Relaxed structures: PtSn4

In PtSn4, a fraction x of the Pt atoms was replaced by Cu. Every composition used one cell of 10 atoms with 2 of these sites, and the atoms and the lattice relaxed.

CuPtSn8 (C222), relaxed in PBEsol (our DFT code):
{"group": "C222", "cell": {"a": 6.379, "b": 11.48, "c": 6.394}, "sites": [["Cu", "2d", 0, 0, 0.5], ["Pt", "2b", 0, 0.5, 0], ["Sn", "8l", 0.1663, 0.126, 0.1731], ["Sn", "8l", 0.1697, 0.374, 0.6686]]}

CuPtSn8 (C222), relaxed in N12 (VASP):
{"group": "C222", "cell": {"a": 6.392, "b": 11.376, "c": 6.403}, "sites": [["Cu", "2d", 0, 0, 0.5], ["Pt", "2b", 0, 0.5, 0], ["Sn", "8l", 0.1637, 0.1257, 0.1739], ["Sn", "8l", 0.1663, 0.3741, 0.6697]]}

CuPtSn8 (C222), relaxed in HSE06 (our DFT code):
{"group": "C222", "cell": {"a": 6.436, "b": 11.504, "c": 6.442}, "sites": [["Cu", "2d", 0, 0, 0.5], ["Pt", "2b", 0, 0.5, 0], ["Sn", "8l", 0.1672, 0.1256, 0.1708], ["Sn", "8l", 0.1679, 0.3742, 0.669]]}

CuSn4 (Ccce), relaxed in N12 (VASP):
{"group": "Ccce", "origin": 2, "cell": {"a": 6.304, "b": 11.715, "c": 6.279}, "sites": [["Cu", "4a", 0, 0.25, 0.25], ["Sn", "16i", 0.1706, 0.1224, 0.572]]}
